Relaxed structures: Zr4CoNi

One point defect at a time was put into Zr4CoNi: Ni vacancy; Co-on-Ni antisite; Zr vacancy. The perfect cell has 24 atoms. Its lattice was held, and the atoms relaxed.

Zr4CoNi (I422), relaxed in r2SCAN+rVV10:
{"group": "I422", "cell": {"a": 6.368, "c": 5.343}, "sites": [["Co", "2a", 0, 0, 0], ["Ni", "2b", 0, 0, 0.5], ["Zr", "8j", 0.1673, 0.3327, 0.75]]}

A neutral Ni vacancy in Zr4CoNi (I422), 24-atom cell, relaxed in r2SCAN:
{"group": "I422", "cell": {"a": 9.028, "c": 10.74}, "sites": [["Co", "4c", 0, 0.5, 0], ["Co", "4e", 0, 0, 0.257], ["Ni", "2b", 0, 0, 0.5], ["Ni", "4d", 0, 0.5, 0.25], ["Zr", "16k", 0.0819, 0.2492, 0.8743], ["Zr", "16k", 0.0829, 0.2514, 0.3752]]}

A neutral Ni vacancy in Zr4CoNi (I422), 24-atom cell, relaxed in PBEsol:
{"group": "I422", "cell": {"a": 8.969, "c": 10.512}, "sites": [["Co", "4c", 0, 0.5, 0], ["Co", "4e", 0, 0, 0.2573], ["Ni", "2b", 0, 0, 0.5], ["Ni", "4d", 0, 0.5, 0.25], ["Zr", "16k", 0.0834, 0.2479, 0.875], ["Zr", "16k", 0.0845, 0.2516, 0.3751]]}

A neutral Ni vacancy in Zr4CoNi (I422), 24-atom cell, relaxed in r2SCAN+rVV10:
{"group": "I422", "cell": {"a": 9.005, "c": 10.686}, "sites": [["Co", "4c", 0, 0.5, 0], ["Co", "4e", 0, 0, 0.2569], ["Ni", "2b", 0, 0, 0.5], ["Ni", "4d", 0, 0.5, 0.25], ["Zr", "16k", 0.0823, 0.2489, 0.8745], ["Zr", "16k", 0.0833, 0.2514, 0.3752]]}

A neutral Co-on-Ni antisite in Zr4CoNi (I422), 24-atom cell, relaxed in r2SCAN:
{"group": "I422", "cell": {"a": 9.028, "c": 10.74}, "sites": [["Co", "2a", 0, 0, 0], ["Co", "4c", 0, 0.5, 0], ["Co", "4e", 0, 0, 0.254], ["Ni", "2b", 0, 0, 0.5], ["Ni", "4d", 0, 0.5, 0.25], ["Zr", "16k", 0.081, 0.2472, 0.8753], ["Zr", "16k", 0.082, 0.2505, 0.3752]]}

A neutral Co-on-Ni antisite in Zr4CoNi (I422), 24-atom cell, relaxed in PBEsol:
{"group": "I422", "cell": {"a": 8.969, "c": 10.512}, "sites": [["Co", "2a", 0, 0, 0], ["Co", "4c", 0, 0.5, 0], ["Co", "4e", 0, 0, 0.2531], ["Ni", "2b", 0, 0, 0.5], ["Ni", "4d", 0, 0.5, 0.25], ["Zr", "16k", 0.0834, 0.2476, 0.8753], ["Zr", "16k", 0.0841, 0.2504, 0.3752]]}

A neutral Co-on-Ni antisite in Zr4CoNi (I422), 24-atom cell, relaxed in r2SCAN+rVV10:
{"group": "I422", "cell": {"a": 9.005, "c": 10.686}, "sites": [["Co", "2a", 0, 0, 0], ["Co", "4c", 0, 0.5, 0], ["Co", "4e", 0, 0, 0.2538], ["Ni", "2b", 0, 0, 0.5], ["Ni", "4d", 0, 0.5, 0.25], ["Zr", "16k", 0.0815, 0.2473, 0.8753], ["Zr", "16k", 0.0825, 0.2505, 0.3752]]}

A neutral Zr vacancy in Zr4CoNi (I422), 24-atom cell, relaxed in r2SCAN:
23
Lattice="6.3839 0 5.3699 6.3839 0 -5.3699 0 6.3839 -5.3699" pbc="T T T"
Zr 5.208 4.271 -6.808
Zr 8.368 5.203 -6.521
Co 6.239 6.314 -5.377
Co 0.056 6.36 -5.376
Ni 9.445 3.088 -5.306
Ni 3.229 3.204 -5.306
Zr 8.481 1.003 -4.026
Zr 6.336 3.144 -4.027
Zr 1.014 4.206 -4.027
Zr 4.195 5.289 -4.029
Zr 10.604 5.259 -4.027
Ni 6.396 0.037 -2.749
Co 9.506 3.047 -2.678
Co 3.168 3.247 -2.678
Ni 6.28 6.253 -2.749
Zr 4.285 1.118 -1.536
Zr 8.395 5.176 -1.533
Zr 1.088 2.02 -1.439
Zr 7.463 2.016 -1.247
Zr 5.212 4.28 -1.246
Zr 10.694 1.093 -1.148
Zr 8.451 1.028 1.342
Zr 5.277 2.085 1.342

A neutral Zr vacancy in Zr4CoNi (I422), 24-atom cell, relaxed in PBEsol:
23
Lattice="6.3419 0 5.2558 6.3419 0 -5.2558 0 6.3419 -5.2558" pbc="T T T"
Zr 5.2 4.223 -6.676
Zr 8.322 5.181 -6.387
Co 6.212 6.249 -5.255
Ni 9.375 3.076 -5.196
Ni 3.218 3.174 -5.196
Zr 8.433 0.989 -3.942
Zr 6.296 3.125 -3.942
Zr 1.003 4.174 -3.942
Zr 10.514 5.249 -3.942
Zr 4.16 5.262 -3.942
Ni 6.345 0.047 -2.688
Ni 6.247 6.204 -2.688
Co 9.42 3.041 -2.629
Co 3.172 3.209 -2.629
Zr 4.24 1.1 -1.497
Zr 8.352 5.151 -1.497
Zr 1.051 2.027 -1.42
Zr 7.394 2.029 -1.208
Zr 5.198 4.222 -1.208
Zr 10.613 1.069 -1.131
Co 0.038 0.001 0.001
Zr 8.42 1.001 1.314
Zr 5.248 2.077 1.314

A neutral Zr vacancy in Zr4CoNi (I422), 24-atom cell, relaxed in r2SCAN+rVV10:
23
Lattice="6.3676 0 5.343 6.3676 0 -5.343 0 6.3676 -5.343" pbc="T T T"
Zr 5.198 4.257 -6.779
Zr 8.347 5.189 -6.489
Ni 9.417 3.083 -5.279
Ni 3.226 3.193 -5.279
Co 6.226 6.29 -5.346
Co 0.049 6.354 -5.345
Zr 8.463 0.996 -4.007
Zr 6.321 3.138 -4.007
Zr 1.01 4.194 -4.007
Zr 4.18 5.279 -4.007
Zr 10.573 5.253 -4.007
Ni 6.377 0.042 -2.736
Co 9.473 3.042 -2.669
Co 3.17 3.233 -2.669
Ni 6.266 6.234 -2.735
Zr 4.271 1.113 -1.527
Zr 8.373 5.163 -1.525
Zr 1.078 2.019 -1.436
Zr 7.441 2.015 -1.236
Zr 5.203 4.262 -1.235
Zr 10.665 1.087 -1.145
Zr 8.436 1.022 1.336
Zr 5.266 2.082 1.336
